Relaxed structures: HfTa2

In HfTa2, every Hf atom was replaced by Ti or Zr. Each began in the structure of HfTa2, and the atoms and the lattice relaxed within its symmetry.

HfTa2 (Fd-3m), relaxed in PBEsol (VASP):
{"group": "Fd-3m", "origin": 2, "cell": {"a": 7.746}, "sites": [["Hf", "8b", 0.125, 0.125, 0.625], ["Ta", "16c", 0, 0, 0]]}

HfTa2 (Fd-3m), relaxed in AM05 (Quantum ESPRESSO):
{"group": "Fd-3m", "origin": 2, "cell": {"a": 7.743}, "sites": [["Hf", "8b", 0.125, 0.125, 0.625], ["Ta", "16c", 0, 0, 0]]}

HfTa2 (Fd-3m), relaxed in vdW-DF-cx (SIESTA):
{"group": "Fd-3m", "origin": 2, "cell": {"a": 7.768}, "sites": [["Hf", "8b", 0.125, 0.125, 0.625], ["Ta", "16c", 0, 0, 0]]}

TiTa2 (Fd-3m), spin-polarized, unstable to distortion according to a learned potential, relaxed in PBEsol (VASP):
{"group": "Fd-3m", "origin": 2, "cell": {"a": 7.622}, "sites": [["Ta", "16c", 0, 0, 0], ["Ti", "8b", 0.125, 0.125, 0.625]]}

TiTa2 (Fd-3m), spin-polarized, unstable to distortion according to a learned potential, relaxed in AM05 (Quantum ESPRESSO) (doubtful):
{"group": "Fd-3m", "origin": 2, "cell": {"a": 7.61}, "sites": [["Ta", "16c", 0, 0, 0], ["Ti", "8b", 0.125, 0.125, 0.625]]}

TiTa2 (Fd-3m), spin-polarized, unstable to distortion according to a learned potential, relaxed in r2SCAN (VASP) (doubtful):
{"group": "Fd-3m", "origin": 2, "cell": {"a": 7.697}, "sites": [["Ta", "16c", 0, 0, 0], ["Ti", "8b", 0.125, 0.125, 0.625]]}

ZrTa2 (Fd-3m), relaxed in PBEsol (VASP):
{"group": "Fd-3m", "origin": 2, "cell": {"a": 7.786}, "sites": [["Ta", "16c", 0, 0, 0], ["Zr", "8b", 0.125, 0.125, 0.625]]}

ZrTa2 (Fd-3m), relaxed in AM05 (Quantum ESPRESSO):
{"group": "Fd-3m", "origin": 2, "cell": {"a": 7.78}, "sites": [["Ta", "16c", 0, 0, 0], ["Zr", "8b", 0.125, 0.125, 0.625]]}

ZrTa2 (Fd-3m), relaxed in vdW-DF-cx (SIESTA):
{"group": "Fd-3m", "origin": 2, "cell": {"a": 7.804}, "sites": [["Ta", "16c", 0, 0, 0], ["Zr", "8b", 0.125, 0.125, 0.625]]}

TiTa2 (Fd-3m), held on the lattice of HfTa2, spin-polarized, relaxed in PBEsol (VASP):
{"group": "Fd-3m", "origin": 2, "cell": {"a": 7.746}, "sites": [["Ta", "16c", 0, 0, 0], ["Ti", "8b", 0.125, 0.125, 0.625]]}

TiTa2 (Fd-3m), held on the lattice of HfTa2, spin-polarized, relaxed in AM05 (Quantum ESPRESSO):
{"group": "Fd-3m", "origin": 2, "cell": {"a": 7.743}, "sites": [["Ta", "16d", 0, 0, 0.5], ["Ti", "8a", 0.125, 0.125, 0.125]]}

TiTa2 (Fd-3m), held on the lattice of HfTa2, spin-polarized, relaxed in r2SCAN (VASP) (doubtful):
{"group": "Fd-3m", "origin": 2, "cell": {"a": 7.809}, "sites": [["Ta", "16c", 0, 0, 0], ["Ti", "8b", 0.125, 0.125, 0.625]]}
